Monoclinic SrPb5Se6 from first principles

This crystal was modelled from SrSn5Te6 (C2/m) by replacing Sn by Pb, then replacing Te by Se.

Method
The geometry is from HSE06 (420 eV cutoff) under symmetry constraints. Values from r2SCAN and r2SCAN+SOC follow a separate relaxation.

Computing times, on virtual CPUs of a shared AMD EPYC server
Method | k-points | One run
HSE06 | 2×2×2 | 71 s on 1 CPU
r2SCAN | 4×4×4 | 2 min on 1 CPU
r2SCAN+SOC | 4×4×4 | 2.5 min on 4 CPUs
r2SCAN0 | 2×2×2 | 71 s on 2 CPUs
One run is the wall time to compute the 12-atom cell from scratch, at fixed geometry with those k-points, plus any analysis of its bands, orbitals and charges, which differs between methods. Semilocal runs correct the energies, forces and stresses of HSE06 and r2SCAN0 for a coarse k-mesh, and a single run's time leaves them out.

The HSE06 k-mesh is coarse, which can put its gap about 0.05 eV off.

Structure
The crystal is monoclinic (C2/m). Its primitive cell in extended XYZ format, in Å:
12
Lattice="-1.2638 3.5754 -6.569 -1.2638 3.5754 6.569 7.5857 0.0003 0" pbc="T T T"
Sr 0 0 0
Pb 2.529 3.576 0
Pb -1.264 3.575 -2.189
Pb -1.264 3.575 2.189
Pb 2.529 3.576 -4.382
Pb 2.529 3.576 4.382
Se 5.054 1.796 0
Se 0.004 5.356 0
Se 3.793 5.359 -2.197
Se 1.265 1.792 2.197
Se 1.265 1.792 -2.197
Se 3.793 5.359 2.197

Properties
Method | Band gap (eV) | Formation energy (eV/atom) | Volume per atom (Å³) | Harmonic-mean electron mass (m_e)
HSE06 | 1.39 | −0.880 | 29.69 | n/a
r2SCAN | 1.23 | −0.961 | 29.78 | 0.200
r2SCAN+SOC | 0.69 | −0.865 | 29.68 | 0.151

In HSE06 the gap is direct. r2SCAN0 typically makes a semiconductor's gap 0.7 eV too wide. The hybrid r2SCAN0 in a DFT program disagrees on the band gap, giving 2.20 eV.

Experiment
The measured band gap is 0.752 eV at 300 K (Shen et al., 2002; on samples of about this composition whose sites are disordered), while HSE06 gives 1.39 eV.

Stability
At 0 K, HSE06 finds no imaginary vibration at the zone centre.